Relaxed structures: CdZn2Se3

Films of CdZn2Se3 with (10-10) faces were cut to different thicknesses. Each has the bulk's composition, and bare surfaces. Indices refer to the conventional cell of the ordered crystal (P31m). On the hexagonal axes of the simpler crystal in which Zn and Cd aren't told apart, (10-10) is of the type {11-20}. The in-plane lattice was held at the bulk's, and all atoms relaxed.

CdZn2Se3 (P31m), relaxed in HSE06:
{"group": "P31m", "cell": {"a": 7.152, "c": 6.777}, "sites": [["Cd", "2b", "1/3", "2/3", 0.5032], ["Se", "1a", 0, 0, 0.8676], ["Se", "2b", "1/3", "2/3", 0.894], ["Se", "3c", 0, 0.3159, 0.3635], ["Zn", "1a", 0, 0, 0.5005], ["Zn", "3c", 0, 0.3278, 0.999]]}

CdZn2Se3 (P31m), relaxed in r2SCAN+D3(BJ)-ATM:
{"group": "P31m", "cell": {"a": 7.082, "c": 6.73}, "sites": [["Cd", "2b", "1/3", "2/3", 0.5044], ["Se", "1a", 0, 0, 0.8664], ["Se", "2b", "1/3", "2/3", 0.8955], ["Se", "3c", 0, 0.3147, 0.3621], ["Zn", "1a", 0, 0, 0.501], ["Zn", "3c", 0, 0.3272, 0.9988]]}

The (10-10) surface of CdZn2Se3 (P31m), 6.1 Å film, relaxed in HSE06:
12
Lattice="7.1522 0 0 0 6.7771 0 0 0 17.0795" pbc="T T F"
Se 0.111 0.733 6.399
Se 4.55 4.369 6.385
Cd 6.815 3.232 6.802
Zn 5.116 6.616 6.963
Zn 1.191 0.124 8.54
Se 3.607 0.993 8.54
Zn 3.647 3.575 8.54
Se 1.285 4.376 8.54
Zn 5.116 6.616 10.117
Cd 6.815 3.232 10.277
Se 0.111 0.733 10.681
Se 4.55 4.369 10.695

The (10-10) surface of CdZn2Se3 (P31m), 6.1 Å film, relaxed in PBEsol:
12
Lattice="7.0652 0 0 0 6.7085 0 0 0 17.0795" pbc="T T F"
Se 0.118 0.719 6.41
Se 4.479 4.331 6.396
Cd 6.717 3.192 6.859
Zn 5.065 6.543 7.016
Zn 1.164 0.129 8.54
Se 3.548 0.996 8.54
Zn 3.627 3.536 8.54
Se 1.294 4.345 8.54
Zn 5.065 6.543 10.063
Cd 6.717 3.192 10.221
Se 0.118 0.719 10.669
Se 4.479 4.331 10.684

The (10-10) surface of CdZn2Se3 (P31m), 6.1 Å film, relaxed in r2SCAN:
12
Lattice="7.1139 0 0 0 6.7548 0 0 0 17.0795" pbc="T T F"
Se 0.112 0.72 6.408
Se 4.514 4.365 6.394
Cd 6.772 3.216 6.824
Zn 5.095 6.59 6.994
Zn 1.185 0.122 8.54
Se 3.584 1 8.54
Zn 3.635 3.565 8.54
Se 1.293 4.37 8.54
Zn 5.095 6.59 10.085
Cd 6.772 3.216 10.255
Se 0.112 0.72 10.671
Se 4.514 4.365 10.686

The (10-10) surface of CdZn2Se3 (P31m), 6.1 Å film, relaxed in r2SCAN+D3(BJ)-ATM:
12
Lattice="7.0826 0 0 0 6.7301 0 0 0 17.0795" pbc="T T F"
Se 0.122 0.714 6.406
Se 4.483 4.348 6.391
Cd 6.74 3.205 6.824
Zn 5.075 6.566 6.994
Zn 1.183 0.125 8.54
Se 3.571 0.999 8.54
Zn 3.619 3.552 8.54
Se 1.284 4.356 8.54
Zn 5.075 6.566 10.086
Cd 6.74 3.205 10.256
Se 0.122 0.714 10.673
Se 4.483 4.348 10.688

The (10-10) surface of CdZn2Se3 (P31m), 12.2 Å film, relaxed in HSE06:
24
Lattice="7.1522 0 0 0 6.7771 0 0 0 23.1986" pbc="T T F"
Se 4.564 4.334 6.268
Se 0.063 0.691 6.415
Cd 6.776 3.179 6.86
Zn 5.1 6.533 7.034
Zn 3.604 3.467 8.335
Zn 1.221 0.061 8.473
Se 3.582 0.948 8.542
Se 1.309 4.343 8.486
Se 4.725 4.361 10.374
Zn 4.759 0.062 10.572
Se 0.014 0.775 10.567
Cd 0.043 3.437 10.632
Zn 1.183 0.062 12.627
Se 3.59 0.775 12.632
Cd 3.619 3.437 12.567
Se 1.149 4.361 12.825
Zn 4.797 0.061 14.726
Se 0.005 0.948 14.657
Se 4.885 4.343 14.713
Zn 0.028 3.467 14.864
Zn 1.524 6.533 16.165
Cd 3.2 3.179 16.339
Se 3.639 0.691 16.784
Se 0.988 4.334 16.93

The (10-10) surface of CdZn2Se3 (P31m), 12.2 Å film, relaxed in PBEsol:
24
Lattice="7.0652 0 0 0 6.7085 0 0 0 23.1986" pbc="T T F"
Se 4.496 4.294 6.307
Se 0.066 0.678 6.477
Cd 6.671 3.14 6.966
Zn 5.043 6.456 7.116
Zn 3.574 3.427 8.363
Zn 1.198 0.064 8.524
Se 1.311 4.309 8.531
Se 3.528 0.946 8.581
Se 4.672 4.323 10.373
Zn 4.703 0.064 10.573
Se 0.014 0.763 10.588
Cd 0.051 3.399 10.65
Cd 3.584 3.399 12.549
Zn 1.171 0.064 12.626
Se 3.546 0.763 12.611
Se 1.139 4.323 12.825
Se 7.061 0.946 14.618
Zn 4.731 0.064 14.675
Se 4.844 4.309 14.668
Zn 0.041 3.427 14.836
Zn 1.511 6.456 16.083
Cd 3.139 3.14 16.233
Se 3.598 0.678 16.722
Se 0.963 4.294 16.892

The (10-10) surface of CdZn2Se3 (P31m), 12.2 Å film, relaxed in r2SCAN:
24
Lattice="7.1139 0 0 0 6.7548 0 0 0 23.1986" pbc="T T F"
Se 4.527 4.329 6.282
Se 0.061 0.68 6.452
Cd 6.725 3.166 6.909
Zn 5.074 6.504 7.073
Zn 3.589 3.455 8.34
Zn 1.215 0.06 8.5
Se 1.315 4.337 8.508
Se 3.559 0.953 8.556
Se 4.703 4.354 10.361
Zn 4.735 0.061 10.567
Se 0.016 0.764 10.581
Cd 0.052 3.422 10.647
Zn 1.178 0.061 12.632
Se 3.572 0.764 12.618
Cd 3.609 3.422 12.551
Se 1.146 4.354 12.838
Se 0.002 0.953 14.643
Zn 4.771 0.06 14.699
Se 4.872 4.337 14.691
Zn 0.032 3.455 14.858
Zn 1.517 6.504 16.126
Cd 3.168 3.166 16.289
Se 3.618 0.68 16.747
Se 0.97 4.329 16.917

The (10-10) surface of CdZn2Se3 (P31m), 12.2 Å film, relaxed in r2SCAN+D3(BJ)-ATM:
24
Lattice="7.0826 0 0 0 6.7301 0 0 0 23.1986" pbc="T T F"
Se 4.497 4.312 6.287
Se 0.069 0.676 6.462
Cd 6.693 3.156 6.928
Zn 5.052 6.479 7.085
Zn 3.572 3.441 8.346
Zn 1.211 0.062 8.512
Se 1.307 4.322 8.526
Se 3.545 0.951 8.567
Se 4.683 4.339 10.359
Zn 4.716 0.062 10.57
Se 0.017 0.761 10.585
Cd 0.051 3.407 10.659
Cd 3.592 3.407 12.539
Zn 1.175 0.062 12.629
Se 3.558 0.761 12.613
Se 1.142 4.339 12.84
Se 0.004 0.951 14.631
Zn 4.752 0.062 14.687
Se 4.849 4.322 14.673
Zn 0.03 3.441 14.852
Zn 1.511 6.479 16.114
Cd 3.151 3.156 16.271
Se 3.61 0.676 16.736
Se 0.956 4.312 16.912

The (10-10) surface of CdZn2Se3 (P31m), 18.4 Å film, relaxed in HSE06:
36
Lattice="7.1522 0 0 0 6.7771 0 0 0 29.3178" pbc="T T F"
Se 4.545 4.322 6.229
Se 0.05 0.672 6.392
Cd 6.758 3.165 6.796
Zn 5.085 6.516 7.009
Zn 3.594 3.45 8.3
Se 1.3 4.33 8.409
Zn 1.208 0.048 8.454
Se 3.573 0.931 8.524
Se 4.708 4.341 10.342
Zn 4.76 0.04 10.548
Cd 0.024 3.413 10.533
Se 0.013 0.753 10.558
Zn 1.188 0.042 12.637
Se 3.59 0.757 12.618
Cd 3.616 3.412 12.554
Se 1.159 4.346 12.701
Zn 4.835 0.033 14.659
Se 0.018 0.931 14.659
Zn 0.023 3.419 14.659
Se 4.909 4.338 14.659
Se 1.159 4.346 16.617
Zn 1.188 0.042 16.681
Se 3.59 0.757 16.7
Cd 3.616 3.412 16.764
Zn 4.76 0.04 18.769
Se 0.013 0.753 18.76
Cd 0.024 3.413 18.784
Se 4.708 4.341 18.976
Se 3.573 0.931 20.794
Zn 1.208 0.048 20.863
Se 1.3 4.33 20.908
Zn 3.594 3.45 21.017
Zn 5.085 6.516 22.309
Cd 6.758 3.165 22.522
Se 0.05 0.672 22.925
Se 4.545 4.322 23.089

The (10-10) surface of CdZn2Se3 (P31m), 18.4 Å film, relaxed in PBEsol:
36
Lattice="7.0652 0 0 0 6.7085 0 0 0 29.3178" pbc="T T F"
Se 4.473 4.285 6.306
Se 0.051 0.659 6.492
Cd 6.65 3.125 6.935
Zn 5.027 6.439 7.132
Zn 3.563 3.41 8.367
Zn 1.185 0.053 8.543
Se 1.301 4.298 8.484
Se 3.519 0.931 8.606
Se 4.651 4.304 10.382
Zn 4.703 0.042 10.594
Se 0.012 0.744 10.616
Cd 0.03 3.376 10.579
Se 3.549 0.742 12.643
Cd 3.579 3.37 12.574
Zn 1.177 0.042 12.666
Se 1.147 4.308 12.729
Zn 4.782 0.033 14.659
Se 0.02 0.925 14.659
Zn 0.025 3.378 14.659
Se 4.855 4.297 14.659
Se 1.147 4.308 16.589
Zn 1.177 0.042 16.651
Se 3.549 0.742 16.674
Cd 3.579 3.37 16.744
Zn 4.703 0.042 18.724
Se 0.012 0.744 18.702
Cd 0.03 3.376 18.739
Se 4.651 4.304 18.936
Se 3.519 0.931 20.712
Zn 1.185 0.053 20.775
Se 1.301 4.298 20.834
Zn 3.563 3.41 20.951
Zn 5.027 6.439 22.186
Cd 6.65 3.125 22.383
Se 0.051 0.659 22.826
Se 4.473 4.285 23.011

The (10-10) surface of CdZn2Se3 (P31m), 18.4 Å film, relaxed in r2SCAN:
36
Lattice="7.1139 0 0 0 6.7548 0 0 0 29.3178" pbc="T T F"
Se 4.505 4.32 6.261
Se 0.046 0.663 6.445
Cd 6.705 3.153 6.857
Zn 5.057 6.488 7.068
Zn 3.578 3.439 8.324
Se 1.304 4.326 8.442
Zn 1.201 0.048 8.496
Se 3.549 0.937 8.559
Se 4.681 4.334 10.349
Zn 4.734 0.039 10.566
Se 0.013 0.743 10.587
Cd 0.029 3.397 10.556
Se 3.574 0.744 12.629
Cd 3.605 3.394 12.559
Zn 1.183 0.04 12.653
Se 1.155 4.338 12.72
Zn 4.816 0.03 14.659
Se 0.02 0.934 14.659
Zn 0.027 3.405 14.659
Se 4.894 4.328 14.659
Se 1.155 4.338 16.598
Zn 1.183 0.04 16.665
Se 3.574 0.744 16.689
Cd 3.605 3.394 16.759
Se 0.013 0.743 18.731
Zn 4.734 0.039 18.752
Cd 0.029 3.397 18.762
Se 4.681 4.334 18.969
Zn 1.201 0.048 20.821
Se 3.549 0.937 20.759
Se 1.304 4.326 20.876
Zn 3.578 3.439 20.994
Zn 5.057 6.488 22.25
Cd 6.705 3.153 22.46
Se 0.046 0.663 22.873
Se 4.505 4.32 23.057

The (10-10) surface of CdZn2Se3 (P31m), 18.4 Å film, relaxed in r2SCAN+D3(BJ)-ATM:
36
Lattice="7.0826 0 0 0 6.7301 0 0 0 29.3178" pbc="T T F"
Se 4.474 4.303 6.28
Se 0.053 0.658 6.469
Cd 6.672 3.142 6.886
Zn 5.035 6.463 7.093
Zn 3.561 3.425 8.345
Zn 1.196 0.05 8.523
Se 1.296 4.311 8.469
Se 3.535 0.936 8.585
Se 4.659 4.32 10.363
Zn 4.714 0.04 10.583
Se 0.014 0.74 10.605
Cd 0.028 3.383 10.575
Se 3.559 0.74 12.638
Cd 3.591 3.379 12.566
Zn 1.18 0.041 12.662
Se 1.151 4.324 12.729
Zn 4.797 0.03 14.659
Se 0.021 0.931 14.659
Zn 0.027 3.39 14.659
Se 4.872 4.313 14.659
Se 1.151 4.324 16.589
Zn 1.18 0.041 16.656
Se 3.559 0.74 16.68
Cd 3.591 3.379 16.752
Zn 4.714 0.04 18.735
Se 0.014 0.74 18.713
Cd 0.028 3.383 18.743
Se 4.659 4.32 18.955
Se 3.535 0.936 20.733
Zn 1.196 0.05 20.795
Se 1.296 4.311 20.849
Zn 3.561 3.425 20.973
Zn 5.035 6.463 22.225
Cd 6.672 3.142 22.432
Se 0.053 0.658 22.849
Se 4.474 4.303 23.038
